Relaxed structures: HfZr2TiO8

One point defect at a time was put into HfZr2TiO8: O vacancy (next to 1 Ti and 2 Zr); Ti-on-Zr antisite. The perfect cell has 24 atoms. Its lattice was held, and the atoms relaxed.

HfZr2TiO8 (Cmmm), relaxed in PBEsol (Quantum ESPRESSO):
{"group": "Cmmm", "cell": {"a": 6.748, "b": 6.771, "c": 6.326}, "sites": [["Hf", "2b", 0, 0.5, 0], ["O", "4g", 0.1952, 0, 0], ["O", "4h", 0.2053, 0, 0.5], ["O", "8n", 0, 0.3104, 0.2619], ["Ti", "2c", 0, 0.5, 0.5], ["Zr", "4k", 0, 0, 0.2544]]}

A neutral O vacancy (next to 1 Ti and 2 Zr) in HfZr2TiO8 (Cmmm), 24-atom cell, relaxed in PBEsol (Quantum ESPRESSO):
{"group": "Imm2", "cell": {"a": 6.771, "b": 12.652, "c": 6.748}, "sites": [["Hf", "4d", 0, 0.2499, 0.5006], ["O", "2a", 0, 0, 0.202], ["O", "2a", 0, 0, 0.7914], ["O", "2b", 0, 0.5, 0.8021], ["O", "4d", 0, 0.2459, 0.1956], ["O", "4d", 0, 0.2541, 0.8046], ["O", "8e", 0.1887, 0.3832, 0.4859], ["O", "8e", 0.1929, 0.1222, 0.5032], ["Ti", "2a", 0, 0, 0.5025], ["Ti", "2b", 0, 0.5, 0.5231], ["Zr", "4d", 0, 0.1223, 0.9946], ["Zr", "4d", 0, 0.3754, 0.0131]]}

A neutral Ti-on-Zr antisite in HfZr2TiO8 (Cmmm), 24-atom cell, relaxed in PBEsol (Quantum ESPRESSO):
24
Lattice="6.7481 0 0 0 -6.7715 0 -3.3741 3.3857 -6.326" pbc="T T T"
O -1.324 -0.016 -6.324
Hf 3.359 0.018 -6.318
Hf -0.025 3.362 -6.29
O -2.094 -3.395 -6.209
O 2.077 -3.387 -6.202
Ti 3.293 -3.222 -4.706
O 3.364 -1.356 -4.694
Zr 0.013 -0.026 -4.695
O -0.016 -2.11 -4.642
O 3.37 1.266 -4.637
O -0.016 2.087 -4.642
O 2.063 -3.379 -3.285
Ti -0.134 -3.407 -3.177
O 4.714 -3.381 -3.245
Ti 3.401 0.136 -3.154
O -1.386 -0.011 -3.12
O 1.374 -0.012 -3.122
O -0.009 -4.672 -1.659
O -0.006 -2.112 -1.654
O 3.367 -5.486 -1.634
Zr 3.319 -3.33 -1.643
O 3.366 -1.285 -1.602
Zr 0.026 -0.009 -1.539
O 4.675 -3.4 -0.011
